Relaxed structures: Mn2FeGe

Films of Mn2FeGe with (100) faces were cut to different thicknesses. Each has the bulk's composition, and bare surfaces. Indices refer to the conventional cell of the ordered crystal (Ama2). On the hexagonal axes of the simpler crystal in which Mn and Fe aren't told apart, (100) is of the type {0001}. The in-plane lattice was held at the bulk's, and all atoms relaxed.

Mn2FeGe (Ama2), spin-polarized, relaxed in PBE (GPAW):
{"group": "Ama2", "cell": {"a": 4.173, "b": 8.953, "c": 5.14}, "sites": [["Fe", "4b", 0.25, 0.0807, 0.2404], ["Ge", "4b", 0.25, 0.334, 0.0006], ["Mn", "4b", 0.25, 0.0813, 0.7589], ["Mn", "4b", 0.25, 0.3401, 0.5001]]}

The (100) surface of Mn2FeGe (Ama2), 4.2 Å film, spin-polarized, relaxed in PBE (GPAW):
8
Lattice="5.162 0.0007 0 -2.5589 4.4568 0 0 0 15.0818" pbc="T T F"
Ge 2.588 1.481 6.248
Mn 0.018 1.505 6.449
Mn 1.314 3.717 6.414
Fe -1.242 3.723 6.648
Fe 2.573 2.951 8.434
Mn 3.853 0.744 8.632
Mn 1.29 0.74 8.668
Ge 0.019 2.97 8.834

The (100) surface of Mn2FeGe (Ama2), 6.2 Å film, spin-polarized, relaxed in PBE (GPAW):
12
Lattice="5.162 0.0007 0 -2.5589 4.4568 0 0 0 17.1636" pbc="T T F"
Ge 2.589 1.491 6.295
Mn 1.299 3.717 6.496
Mn 0.006 1.428 6.598
Fe -1.302 3.725 6.554
Mn 1.313 0.75 8.582
Mn 3.921 0.724 8.582
Ge 0.028 2.987 8.582
Fe 2.621 3.06 8.582
Mn 0.006 1.428 10.565
Fe -1.302 3.725 10.61
Mn 1.299 3.717 10.668
Ge 2.589 1.491 10.869

The (100) surface of Mn2FeGe (Ama2), 8.3 Å film, spin-polarized, relaxed in PBE (GPAW):
16
Lattice="5.162 0.0007 0 -2.5589 4.4568 0 0 0 19.2455" pbc="T T F"
Ge 2.555 1.475 6.3
Mn -0.029 1.45 6.541
Mn 1.264 3.703 6.514
Fe -1.333 3.71 6.558
Mn 1.257 0.712 8.55
Mn 3.935 0.705 8.581
Ge 0.017 2.961 8.627
Fe 2.599 3.03 8.585
Ge 2.596 1.479 10.619
Mn 0.01 1.415 10.665
Fe -1.324 3.741 10.66
Mn 1.354 3.731 10.695
Mn 1.327 0.776 12.732
Mn 3.925 0.757 12.704
Fe 2.63 3.022 12.687
Ge 0.041 2.994 12.946
